Relaxed structures: Ni2AuCuIn8

Shear strain was applied to Ni2AuCuIn8 between [001] and [110]. The strain is the decrease of the right angle between them, in hundredths of a radian. Only the atoms relaxed in the strained cells.

Ni2AuCuIn8 (P422), relaxed in r2SCAN:
{"group": "P422", "cell": {"a": 6.645, "c": 5.311}, "sites": [["Au", "1a", 0, 0, 0], ["Cu", "1b", 0, 0, 0.5], ["In", "8p", 0.1743, 0.3517, 0.2527], ["Ni", "1c", 0.5, 0.5, 0], ["Ni", "1d", 0.5, 0.5, 0.5]]}

Ni2AuCuIn8 (P422), relaxed in PBEsol:
{"group": "P422", "cell": {"a": 6.595, "c": 5.283}, "sites": [["Au", "1a", 0, 0, 0], ["Cu", "1b", 0, 0, 0.5], ["In", "8p", 0.1733, 0.3511, 0.2527], ["Ni", "1c", 0.5, 0.5, 0], ["Ni", "1d", 0.5, 0.5, 0.5]]}

Ni2AuCuIn8 (P422), relaxed in HSE06:
{"group": "P422", "cell": {"a": 6.64, "c": 5.371}, "sites": [["Au", "1a", 0, 0, 0], ["Cu", "1b", 0, 0, 0.5], ["In", "8p", 0.1757, 0.3517, 0.2518], ["Ni", "1c", 0.5, 0.5, 0], ["Ni", "1d", 0.5, 0.5, 0.5]]}

Ni2AuCuIn8 (P422), +0.75% shear strain between [001] and [110], relaxed in r2SCAN:
{"group": "C2", "cell": {"a": 9.399, "b": 9.399, "c": 5.31, "beta": 90.43}, "sites": [["Au", "2a", 0, 0.9997, 0], ["Cu", "2b", 0, 0.0002, 0.5], ["In", "4c", 0.0886, 0.2629, 0.7482], ["In", "4c", 0.0888, 0.737, 0.2537], ["In", "4c", 0.2368, 0.5888, 0.749], ["In", "4c", 0.2372, 0.4114, 0.2544], ["Ni", "2a", 0, 0.4998, 0], ["Ni", "2b", 0, 0.5001, 0.5]]}

Ni2AuCuIn8 (P422), +0.75% shear strain between [001] and [110], relaxed in PBEsol:
{"group": "C2", "cell": {"a": 9.327, "b": 9.327, "c": 5.283, "beta": 90.43}, "sites": [["Au", "2a", 0, 0.9997, 0], ["Cu", "2b", 0, 0.0002, 0.5], ["In", "4c", 0.0888, 0.2622, 0.7481], ["In", "4c", 0.089, 0.7377, 0.2536], ["In", "4c", 0.2376, 0.589, 0.7487], ["In", "4c", 0.238, 0.4112, 0.2542], ["Ni", "2a", 0, 0.4998, 0], ["Ni", "2b", 0, 0.5001, 0.5]]}

Ni2AuCuIn8 (P422), +0.75% shear strain between [001] and [110], relaxed in HSE06:
{"group": "C2", "cell": {"a": 9.392, "b": 9.392, "c": 5.37, "beta": 90.43}, "sites": [["Au", "2a", 0, 0.9998, 0], ["Cu", "2b", 0, 0.0001, 0.5], ["In", "4c", 0.0879, 0.2637, 0.7491], ["In", "4c", 0.0881, 0.7363, 0.2526], ["In", "4c", 0.2361, 0.588, 0.7496], ["In", "4c", 0.2365, 0.4121, 0.2531], ["Ni", "2a", 0, 0.4998, 0], ["Ni", "2b", 0, 0.5001, 0.5]]}

Ni2AuCuIn8 (P422), +1.5% shear strain between [001] and [110], relaxed in r2SCAN:
{"group": "C2", "cell": {"a": 9.399, "b": 9.399, "c": 5.31, "beta": 90.86}, "sites": [["Au", "2a", 0, 0.9993, 0], ["Cu", "2b", 0, 0.0003, 0.5], ["In", "4c", 0.0884, 0.2629, 0.7492], ["In", "4c", 0.0889, 0.737, 0.2546], ["In", "4c", 0.2365, 0.5889, 0.7507], ["In", "4c", 0.2374, 0.4116, 0.256], ["Ni", "2a", 0, 0.4997, 0], ["Ni", "2b", 0, 0.5001, 0.5]]}

Ni2AuCuIn8 (P422), +1.5% shear strain between [001] and [110], relaxed in PBEsol:
{"group": "C2", "cell": {"a": 9.327, "b": 9.327, "c": 5.283, "beta": 90.86}, "sites": [["Au", "2a", 0, 0.9994, 0], ["Cu", "2b", 0, 0.0003, 0.5], ["In", "4c", 0.0886, 0.2621, 0.7489], ["In", "4c", 0.089, 0.7377, 0.2545], ["In", "4c", 0.2373, 0.5891, 0.7501], ["In", "4c", 0.2381, 0.4114, 0.2555], ["Ni", "2a", 0, 0.4997, 0], ["Ni", "2b", 0, 0.5001, 0.5]]}

Ni2AuCuIn8 (P422), +1.5% shear strain between [001] and [110], relaxed in HSE06:
{"group": "C2", "cell": {"a": 9.392, "b": 9.392, "c": 5.37, "beta": 90.86}, "sites": [["Au", "2a", 0, 0.9995, 0], ["Cu", "2b", 0, 0.0003, 0.5], ["In", "4c", 0.0877, 0.2636, 0.7499], ["In", "4c", 0.0881, 0.7363, 0.2535], ["In", "4c", 0.2359, 0.588, 0.751], ["In", "4c", 0.2366, 0.4122, 0.2544], ["Ni", "2a", 0, 0.4997, 0], ["Ni", "2b", 0, 0.5003, 0.5]]}

Ni2AuCuIn8 (P422), +2.25% shear strain between [001] and [110], relaxed in r2SCAN:
{"group": "C2", "cell": {"a": 9.4, "b": 9.399, "c": 5.31, "beta": 91.29}, "sites": [["Au", "2a", 0, 0.999, 0], ["Cu", "2b", 0, 0.0005, 0.5], ["In", "4c", 0.0883, 0.2628, 0.7501], ["In", "4c", 0.0889, 0.7369, 0.2556], ["In", "4c", 0.2363, 0.5889, 0.7524], ["In", "4c", 0.2375, 0.4117, 0.2576], ["Ni", "2a", 0, 0.4995, 0], ["Ni", "2b", 0, 0.5002, 0.5]]}

Ni2AuCuIn8 (P422), +2.25% shear strain between [001] and [110], relaxed in PBEsol:
{"group": "C2", "cell": {"a": 9.327, "b": 9.327, "c": 5.283, "beta": 91.29}, "sites": [["Au", "2a", 0, 0.9991, 0], ["Cu", "2b", 0, 0.0005, 0.5], ["In", "4c", 0.0885, 0.2621, 0.7498], ["In", "4c", 0.0891, 0.7376, 0.2553], ["In", "4c", 0.2371, 0.5891, 0.7516], ["In", "4c", 0.2383, 0.4115, 0.2569], ["Ni", "2a", 0, 0.4996, 0], ["Ni", "2b", 0, 0.5002, 0.5]]}

Ni2AuCuIn8 (P422), +2.25% shear strain between [001] and [110], relaxed in HSE06:
{"group": "C2", "cell": {"a": 9.392, "b": 9.392, "c": 5.37, "beta": 91.29}, "sites": [["Au", "2a", 0, 0.9993, 0], ["Cu", "2b", 0, 0.0004, 0.5], ["In", "4c", 0.0875, 0.2636, 0.7507], ["In", "4c", 0.0881, 0.7363, 0.2544], ["In", "4c", 0.2356, 0.588, 0.7525], ["In", "4c", 0.2368, 0.4124, 0.2558], ["Ni", "2a", 0, 0.4995, 0], ["Ni", "2b", 0, 0.5004, 0.5]]}
